Relaxed structures: FeNi5O6

In FeNi5O6, one Ni atom in 10 (site 1 of 3) was replaced by Li or Cu. All runs used one cell of 24 atoms, in which the atoms and the lattice relaxed.

Li substituting for Ni (site 1 of 3) in FeNi5O6 (C2/m), 1 in 10, spin-polarized, not the ground state, relaxed in PBE:
24
Lattice="-0.0004 5.9672 -0.0004 1.7011 2.9838 -4.8855 -7.7622 1.4924 -0.0376" pbc="T T T"
Ni -3.469 5.969 -4.897
Li -3.461 8.953 -4.883
Ni -6.048 10.432 -4.921
O -0.023 2.993 -3.695
O -5.22 5.968 -3.681
O -0.003 5.958 -3.715
O -5.246 8.952 -3.653
O -2.582 4.518 -3.642
O -2.581 7.42 -3.646
Ni -1.779 2.982 -2.495
Ni -4.316 4.479 -2.466
Fe -6.912 5.977 -2.453
Ni -1.771 5.971 -2.479
Ni -4.318 7.458 -2.463
Fe -6.908 8.936 -2.474
O -6.049 4.439 -1.267
O -3.4 5.966 -1.278
O -6.049 7.489 -1.253
O -0.842 1.508 -1.213
O -3.45 2.987 -1.244
O -0.831 4.461 -1.228
Ni -2.629 1.476 -0.035
Ni -7.74 4.489 -0.043
Ni -2.636 4.493 -0.035

Cu substituting for Ni (site 1 of 3) in FeNi5O6 (C2/m), 1 in 10, spin-polarized, not the ground state, relaxed in PBE:
24
Lattice="0.0003 5.9438 -0.0013 1.7702 2.973 -4.9309 -7.8589 1.4856 0.0373" pbc="T T T"
Ni -6.089 4.445 -4.865
Ni -3.458 5.945 -4.892
Ni -6.085 7.446 -4.867
Cu -3.441 8.917 -4.878
O 0 2.974 -3.728
O -2.578 4.473 -3.69
O -0.002 5.939 -3.739
O -2.582 7.412 -3.683
O -5.27 5.945 -3.626
O -5.382 8.916 -3.533
Ni -1.75 2.976 -2.464
Fe 0.87 4.456 -2.475
Ni -1.723 5.942 -2.507
Fe 0.844 1.489 -2.411
Ni -4.344 4.458 -2.433
Ni -4.345 7.43 -2.434
O -0.824 4.453 -1.254
O -3.337 5.943 -1.341
O -0.823 1.495 -1.235
O -3.468 2.97 -1.233
O -6.115 4.456 -1.151
O -6.113 7.435 -1.159
Ni -2.639 1.472 -0.034
Ni -2.636 4.472 -0.037
